Relaxed structures: LaLuO3

Biaxial strain was applied to LaLuO3 in the (0001) plane. Positive strain is tensile. The atoms and the rest of the lattice relaxed, so that the only stress is the imposed one.

LaLuO3 (P3m1), relaxed in PBEsol (GPAW):
{"group": "P3m1", "cell": {"a": 3.746, "c": 17.615}, "sites": [["La", "1a", 0, 0, 0.2587], ["La", "1c", "2/3", "1/3", 0.0749], ["La", "1c", "2/3", "1/3", 0.742], ["Lu", "1a", 0, 0, 0.5775], ["Lu", "1a", 0, 0, 0.9105], ["Lu", "1c", "2/3", "1/3", 0.424], ["O", "1a", 0, 0, 0.1191], ["O", "1a", 0, 0, 0.4551], ["O", "1a", 0, 0, 0.7861], ["O", "1b", "1/3", "2/3", 0.3492], ["O", "1b", "1/3", "2/3", 0.6584], ["O", "1b", "1/3", "2/3", 0.9914], ["O", "1c", "2/3", "1/3", 0.2192], ["O", "1c", "2/3", "1/3", 0.5504], ["O", "1c", "2/3", "1/3", 0.8835]]}

LaLuO3 (P3m1), +1% biaxial strain in the (0001) plane, relaxed in PBEsol (GPAW):
{"group": "P3m1", "cell": {"a": 3.784, "c": 17.404}, "sites": [["La", "1a", 0, 0, 0.2587], ["La", "1c", "2/3", "1/3", 0.0748], ["La", "1c", "2/3", "1/3", 0.742], ["Lu", "1a", 0, 0, 0.5776], ["Lu", "1a", 0, 0, 0.9106], ["Lu", "1c", "2/3", "1/3", 0.4238], ["O", "1a", 0, 0, 0.1184], ["O", "1a", 0, 0, 0.4544], ["O", "1a", 0, 0, 0.7855], ["O", "1b", "1/3", "2/3", 0.3492], ["O", "1b", "1/3", "2/3", 0.6586], ["O", "1b", "1/3", "2/3", 0.9915], ["O", "1c", "2/3", "1/3", 0.2199], ["O", "1c", "2/3", "1/3", 0.5509], ["O", "1c", "2/3", "1/3", 0.8842]]}

LaLuO3 (P3m1), +2% biaxial strain in the (0001) plane, relaxed in PBEsol (GPAW):
{"group": "P3m1", "cell": {"a": 3.821, "c": 17.189}, "sites": [["La", "1a", 0, 0, 0.2588], ["La", "1c", "2/3", "1/3", 0.0746], ["La", "1c", "2/3", "1/3", 0.7419], ["Lu", "1a", 0, 0, 0.5776], ["Lu", "1a", 0, 0, 0.9108], ["Lu", "1c", "2/3", "1/3", 0.4235], ["O", "1a", 0, 0, 0.1177], ["O", "1a", 0, 0, 0.4536], ["O", "1a", 0, 0, 0.7848], ["O", "1b", "1/3", "2/3", 0.3493], ["O", "1b", "1/3", "2/3", 0.6586], ["O", "1b", "1/3", "2/3", 0.9916], ["O", "1c", "2/3", "1/3", 0.2207], ["O", "1c", "2/3", "1/3", 0.5515], ["O", "1c", "2/3", "1/3", 0.8849]]}

LaLuO3 (P3m1), +3% biaxial strain in the (0001) plane, relaxed in PBEsol (GPAW):
{"group": "P3m1", "cell": {"a": 3.858, "c": 16.97}, "sites": [["La", "1a", 0, 0, 0.2589], ["La", "1c", "2/3", "1/3", 0.0745], ["La", "1c", "2/3", "1/3", 0.7417], ["Lu", "1a", 0, 0, 0.5777], ["Lu", "1a", 0, 0, 0.9111], ["Lu", "1c", "2/3", "1/3", 0.4232], ["O", "1a", 0, 0, 0.117], ["O", "1a", 0, 0, 0.4528], ["O", "1a", 0, 0, 0.7842], ["O", "1b", "1/3", "2/3", 0.3493], ["O", "1b", "1/3", "2/3", 0.6586], ["O", "1b", "1/3", "2/3", 0.9917], ["O", "1c", "2/3", "1/3", 0.2215], ["O", "1c", "2/3", "1/3", 0.5521], ["O", "1c", "2/3", "1/3", 0.8856]]}

LaLuO3 (P3m1), +3% biaxial strain in the (0001) plane, other dimensions held, relaxed in PBEsol (GPAW):
{"group": "P3m1", "cell": {"a": 3.858, "c": 17.615}, "sites": [["La", "1a", 0, 0, 0.2574], ["La", "1c", "2/3", "1/3", 0.0753], ["La", "1c", "2/3", "1/3", 0.7427], ["Lu", "1a", 0, 0, 0.5765], ["Lu", "1a", 0, 0, 0.9094], ["Lu", "1c", "2/3", "1/3", 0.4244], ["O", "1a", 0, 0, 0.1179], ["O", "1a", 0, 0, 0.4549], ["O", "1a", 0, 0, 0.7854], ["O", "1b", "1/3", "2/3", 0.3495], ["O", "1b", "1/3", "2/3", 0.6595], ["O", "1b", "1/3", "2/3", 0.9922], ["O", "1c", "2/3", "1/3", 0.2206], ["O", "1c", "2/3", "1/3", 0.5505], ["O", "1c", "2/3", "1/3", 0.8839]]}
